Relaxed structures: Sn2S3Se

The amount of As in Sn2S3Se was varied, by putting it in place of one S atom (site 3 of 3) in cells of 36, 24 and 12 atoms. In each cell the atoms and the lattice relaxed.

Sn2S3Se (Cm), relaxed in LDA (GPAW):
{"group": "Cm", "cell": {"a": 13.126, "b": 3.671, "c": 6.348, "beta": 118.82}, "sites": [["S", "2a", 0.1288, 0, 0.7939], ["S", "2a", 0.1288, 0.5, 0.2965], ["S", "2a", 0.3765, 0, 0.7102], ["Se", "2a", 0.3619, 0.5, 0.1953], ["Sn", "2a", 0.0016, 0.5, 0.503], ["Sn", "2a", 0.0024, 0, 0.001]]}

As substituting for S (site 3 of 3) in Sn2S3Se (Cm), 5.56% As, spin-polarized, relaxed in r2SCAN+D3(BJ) (VASP):
36
Lattice="3.8056 -5.5938 5.5406 -3.8056 -5.5938 -5.5406 9.7052 5.5938 -5.9133" pbc="T T T"
Sn 5.908 0.009 -11.414
Sn 4.434 -1.851 -8.609
S 2.148 -1.798 -7.445
Se 5.294 -3.729 -6.894
Se 5.354 -0.008 -6.887
Sn 9.714 -1.874 -5.873
Sn 9.694 1.865 -5.902
Sn 2.842 -3.729 -5.839
S 7.457 -5.561 -4.652
S 7.457 -1.897 -4.652
S 7.441 1.865 -4.662
As 0.492 -3.729 -4.573
S 10.533 -3.729 -4.274
S 10.501 0.007 -4.288
S 10.501 3.723 -4.288
S 3.657 -5.588 -4.161
S 3.657 -1.87 -4.161
Sn 8.24 -0.013 -3.068
Sn 8.253 -3.729 -3.024
Sn 1.381 -5.632 -2.914
Sn 1.381 -1.827 -2.914
S 5.953 -0.067 -1.905
S 5.961 -3.729 -1.817
S -0.763 -9.323 -1.593
S -0.833 -5.639 -1.557
S -0.833 -1.819 -1.557
Se 9.16 -1.857 -1.346
Se 2.411 -7.443 -1.185
Se 2.351 -3.729 -1.239
Se 2.411 -0.015 -1.185
Sn 6.728 -5.592 -0.192
Sn 6.728 -1.866 -0.192
S 4.449 -5.52 1.053
S 4.449 -1.938 1.053
S 7.537 -3.729 1.411
Sn 5.301 -3.729 2.666

As substituting for S (site 3 of 3) in Sn2S3Se (Cm), 5.56% As, spin-polarized, relaxed in rev-vdW-DF2 (VASP):
36
Lattice="3.654 -5.6473 5.4898 -3.654 -5.6473 -5.4898 9.6203 5.6473 -6.0663" pbc="T T T"
Sn 4.489 -1.872 -8.676
S 2.158 -1.799 -7.536
Se 5.325 -3.765 -6.93
Se 5.418 -0.016 -6.928
Sn 9.632 1.882 -6.043
Sn 2.815 -3.765 -5.893
Sn -3.615 -5.641 -5.432
S 7.371 -5.61 -4.79
S 7.371 -1.92 -4.79
S 7.343 1.882 -4.803
As 0.381 -3.765 -4.683
S 10.49 -3.765 -4.386
S 10.443 0.012 -4.405
S 10.443 3.752 -4.405
S 3.686 -5.636 -4.213
S 3.686 -1.894 -4.213
Sn 8.143 -0.011 -3.186
Sn 8.167 -3.765 -3.135
Sn 1.372 -5.653 -2.982
Sn 1.372 -1.877 -2.982
S 5.812 -0.083 -2.047
S 5.835 -3.765 -1.947
S -0.751 -9.412 -1.586
S -0.838 -5.696 -1.552
S -0.838 -1.833 -1.552
Se 9.072 -1.867 -1.438
Se 2.397 -3.765 -1.266
Se 2.464 -7.495 -1.201
Se 2.464 -0.034 -1.201
Sn 6.599 -5.649 -0.301
Sn 6.599 -1.881 -0.301
Sn 0.039 -7.536 0.058
S 4.289 -5.557 0.962
S 4.289 -1.973 0.962
S 7.427 -3.765 1.315
Sn 5.18 -3.765 2.601

As substituting for S (site 3 of 3) in Sn2S3Se (Cm), 8.33% As, spin-polarized, relaxed in r2SCAN+D3(BJ) (VASP):
24
Lattice="-2.93 -3.7101 5.7037 -2.93 3.7101 5.7037 -10.7566 3.7101 -5.4753" pbc="T T T"
Se -4.479 1.855 -1.071
Se -11.294 3.717 -0.945
Sn -0.022 -0.001 0.007
Sn -6.887 1.855 0.143
S -2.292 -0.005 1.235
As -9.357 1.855 1.25
S -6.017 -0.028 1.715
S -6.017 3.738 1.715
S -12.915 1.855 1.841
S -12.91 5.565 1.838
Sn -1.492 1.855 2.829
Sn -8.304 0.004 2.933
Sn -8.304 3.706 2.933
S -3.744 -1.855 4.087
S -3.751 1.855 4.087
S -10.588 0.009 4.191
S -10.588 3.701 4.191
Se -7.35 1.855 4.658
Se -14.224 3.704 4.759
Sn -2.952 0.001 5.711
Sn -9.784 1.855 5.808
S -5.222 0.005 6.939
S -12.057 1.855 7.035
Sn -4.406 1.855 8.545

As substituting for S (site 3 of 3) in Sn2S3Se (Cm), 8.33% As, spin-polarized, relaxed in rev-vdW-DF2 (VASP) (doubtful):
24
Lattice="-3.0263 -3.7663 5.8031 -3.0263 3.7663 5.8031 -10.242 3.7663 -5.1246" pbc="T T T"
Sn -10.215 3.768 -5.072
Sn -11.71 1.883 -2.185
Se -4.305 1.883 -0.906
Se -10.755 3.748 -0.444
Sn -6.781 1.883 0.276
Sn -13.242 3.764 0.731
S -2.281 -0.009 1.312
As -9.223 1.883 1.445
S -5.893 -0.01 1.916
S -5.893 3.776 1.916
S -12.443 1.883 2.345
S -12.457 5.649 2.349
Sn -8.213 -0.011 3.168
Sn -8.213 3.777 3.168
Sn -14.75 1.883 3.586
S -3.784 -1.883 4.2
S -3.776 1.883 4.208
S -10.506 0.037 4.448
S -10.506 3.729 4.448
Se -7.244 1.883 4.896
Se -13.782 3.785 5.359
Sn -9.693 1.883 6.107
S -5.307 0.009 7.115
S -12.023 1.883 7.34

As substituting for S (site 3 of 3) in Sn2S3Se (Cm), 16.7% As, relaxed in r2SCAN+D3(BJ) (VASP):
12
Lattice="6.6634 2.0806 -0.3622 3.485 -1.7268 5.3654 2.9433 -3.7511 -5.8108" pbc="T T T"
S 5.724 -3.52 -2.042
S 5.89 0.172 -1.991
Se 9.025 -1.816 -1.558
Sn 13.016 -3.382 -0.819
Sn 6.575 -1.705 -0.365
As 10.624 -3.299 0.373
S 4.255 -1.701 0.831
S 7.276 -3.596 1.189
S 7.325 0.172 1.248
Sn 4.963 -3.573 2.413
Sn 4.997 0.144 2.455
Se 5.85 -1.732 4.152

As substituting for S (site 3 of 3) in Sn2S3Se (Cm), 16.7% As, relaxed in rev-vdW-DF2 (VASP):
12
Lattice="6.5012 2.0562 -0.4757 3.3369 -1.7978 5.3591 2.9964 -3.803 -5.8869" pbc="T T T"
S 5.596 -3.633 -2.149
S 5.732 0.115 -2.119
Se 8.921 -1.856 -1.676
Sn 12.758 -3.533 -1.009
Sn 6.442 -1.775 -0.466
As 10.316 -3.485 0.182
S 4.102 -1.79 0.769
S 7.192 -3.677 1.107
S 7.198 0.133 1.161
Sn 4.833 -3.682 2.358
Sn 4.854 0.1 2.407
Se 5.737 -1.78 4.133

As substituting for S (site 3 of 3) in Sn2S3Se (Cm), 16.7% As, relaxed in LDA (GPAW):
12
Lattice="6.2608 1.9838 -0.5124 3.1944 -1.7976 5.2503 2.9512 -3.75 -5.8009" pbc="T T T"
As 6.734 -1.732 -5.137
S 5.402 -3.622 -2.151
S 5.504 0.078 -2.129
Se 8.651 -1.842 -1.701
Sn 12.333 -3.555 -1.064
Sn 6.224 -1.783 -0.502
S 3.932 -1.8 0.73
S 6.991 -3.656 1.054
S 6.973 0.097 1.1
Sn 4.66 -3.668 2.296
Sn 4.674 0.075 2.335
Se 5.555 -1.773 4.042
